Relaxed structures: MgAuSe2O6

One point defect at a time was put into MgAuSe2O6: O vacancy (2-fold site); O interstitial. The perfect cell has 30 atoms. Its lattice was held, and the atoms relaxed.

MgAuSe2O6 (P-1), relaxed in r2SCAN:
{"group": "P-1", "cell": {"a": 5.021, "b": 5.021, "c": 6.517, "alpha": 85.85, "beta": 85.85, "gamma": 65.46}, "sites": [["Au", "1b", 0, 0, 0.5], ["Mg", "1a", 0, 0, 0], ["O", "2i", 0.2387, 0.7261, 0.7527], ["O", "2i", 0.2394, 0.2396, 0.9446], ["O", "2i", 0.2748, 0.7592, 0.2466], ["Se", "2i", 0.35, 0.35, 0.7257]]}

MgAuSe2O6 (started in P-1), relaxed in PBEsol (doubtful: it relaxed to a cell whose proportions differ from the given one's by over 8%):
{"group": "C2/m", "cell": {"a": 8.446, "b": 5.43, "c": 6.513, "beta": 94.4}, "sites": [["Au", "2c", 0, 0, 0.5], ["Mg", "2a", 0, 0, 0], ["O", "4i", 0.2393, 0, 0.0567], ["O", "8j", 0.0182, 0.2555, 0.7503], ["Se", "4i", 0.1524, 0.5, 0.7223]]}

A neutral O vacancy (2-fold site) in MgAuSe2O6 (P-1), 30-atom cell, relaxed in r2SCAN:
29
Lattice="-3.6954 2.7147 -6.4743 8.447 0 -0.0427 0.5281 -5.4293 -6.4957" pbc="T T T"
Se -0.229 -2.819 -11.665
O 0.793 -1.475 -11.463
Au 5.155 -2.661 -9.809
Au 0.703 -0.054 -9.69
Se 1.953 -2.723 -8.297
O 0.765 -4.046 -8.206
O 5.066 -3.914 -8.158
O 0.834 -1.401 -8.059
Se -2.357 -0.025 -8.069
O 4.855 -1.03 -7.633
O 2.69 -2.946 -6.85
O -1.408 0.174 -6.729
Mg 4.763 -2.664 -6.474
Mg 0.57 -0.05 -6.501
O 2.502 -0.132 -6.159
O 6.816 -2.668 -6.085
O 4.678 1.104 -5.4
O 8.768 -4.102 -5
O 0.325 1.282 -4.869
O 4.405 -1.467 -4.83
O 0.309 -1.406 -4.775
Se 3.484 0.058 -4.849
Se 7.64 -2.781 -4.68
Au 0.314 0.013 -3.252
Se 5.476 0.037 -1.808
O 0.395 -1.195 -1.598
O 4.295 -1.165 -1.495
O 6.278 0.053 -0.369
Mg 8.186 -0.004 -0.103

A neutral O vacancy (2-fold site) in MgAuSe2O6 (P-1), 30-atom cell, relaxed in PBEsol (doubtful: it relaxed to a cell whose proportions differ from the given one's by over 8%):
29
Lattice="-3.7254 2.7148 -6.4923 8.4458 0 -0.003 0.4974 -5.4295 -6.4938" pbc="T T T"
Se -0.286 -2.829 -11.698
O 0.718 -1.464 -11.449
Au 5.066 -2.661 -9.785
Au 0.67 -0.064 -9.686
Se 1.933 -2.734 -8.303
O 0.723 -4.047 -8.204
O 5.017 -3.903 -8.153
O 0.819 -1.383 -8.068
Se -2.372 -0.018 -8.083
O 4.83 -1.032 -7.612
O 2.656 -2.956 -6.838
O -1.433 0.2 -6.722
Mg 0.548 -0.051 -6.495
Mg 4.731 -2.665 -6.449
O 6.786 -2.669 -6.052
O 2.484 -0.137 -6.136
O 4.663 1.107 -5.363
O 8.719 -4.123 -4.936
O 0.315 1.282 -4.867
O 4.387 -1.48 -4.786
O 0.283 -1.403 -4.767
Se 3.455 0.059 -4.808
Se 7.593 -2.774 -4.626
Au 0.301 0.015 -3.25
Se 5.478 0.042 -1.815
O 0.394 -1.19 -1.599
O 4.295 -1.18 -1.514
O 6.258 0.056 -0.354
Mg 8.17 -0.006 -0.063

A neutral O interstitial in MgAuSe2O6 (P-1), 30-atom cell, relaxed in r2SCAN:
31
Lattice="-3.6954 2.7147 -6.4743 8.447 0 -0.0427 0.5281 -5.4293 -6.4957" pbc="T T T"
O -1.193 -2.727 -12.623
O 4.983 -1.453 -11.341
Se -0.332 -2.742 -11.225
Au 5.003 -2.708 -9.778
O 2.391 -2.978 -9.506
Se -2.274 0.073 -8.414
O 5.062 -1.324 -8.277
O 5.087 -4.041 -8.234
O 0.916 -1.243 -8.157
Se 1.761 -2.725 -8.035
O 0.588 -3.802 -7.664
O -1.462 -0.007 -7.003
O 2.859 -2.607 -6.855
Mg 4.809 -2.716 -6.571
Mg 0.55 0.048 -6.565
Mg 4.73 2.68 -6.494
O 6.718 -2.786 -6.158
O 2.576 0.11 -6.146
O 0.506 -1.663 -5.417
O 4.478 -4.135 -5.024
O 4.495 -1.289 -4.971
O 0.122 1.261 -4.957
Se 7.716 -2.613 -4.868
O 4.463 1.339 -4.78
Se 3.3 -0.033 -4.695
Au 4.587 -2.728 -3.399
Au 0.204 -0.012 -3.299
Se 5.707 0.022 -1.919
O 4.55 -1.28 -1.78
O 0.299 -1.336 -1.666
O 6.427 -0.019 -0.459

A neutral O interstitial in MgAuSe2O6 (P-1), 30-atom cell, relaxed in PBEsol (doubtful: it relaxed to a cell whose proportions differ from the given one's by over 8%):
31
Lattice="-3.7254 2.7148 -6.4923 8.4458 0 -0.003 0.4974 -5.4295 -6.4938" pbc="T T T"
O -1.248 -2.729 -12.624
O 4.942 -1.452 -11.313
Se -0.416 -2.745 -11.2
Au 4.965 -2.706 -9.755
O 2.368 -2.996 -9.524
Se -2.295 0.076 -8.451
O 5.034 -1.325 -8.26
O 5.059 -4.034 -8.218
O 0.88 -1.237 -8.172
Se 1.734 -2.733 -8.045
O 0.543 -3.807 -7.673
O -1.489 0.007 -7.027
O 2.828 -2.604 -6.848
Mg 0.522 0.052 -6.566
Mg 4.78 -2.717 -6.545
Mg 4.698 2.678 -6.468
O 6.688 -2.778 -6.11
O 2.543 0.126 -6.123
O 0.497 -1.661 -5.422
O 4.438 -4.127 -4.975
O 4.446 -1.304 -4.93
O 0.061 1.23 -4.927
Se 7.695 -2.603 -4.814
Se 3.251 -0.025 -4.654
O 4.445 1.338 -4.747
Au 4.559 -2.728 -3.375
Au 0.158 -0.03 -3.296
Se 5.725 0.029 -1.917
O 4.558 -1.292 -1.784
O 0.297 -1.319 -1.678
O 6.425 -0.021 -0.437
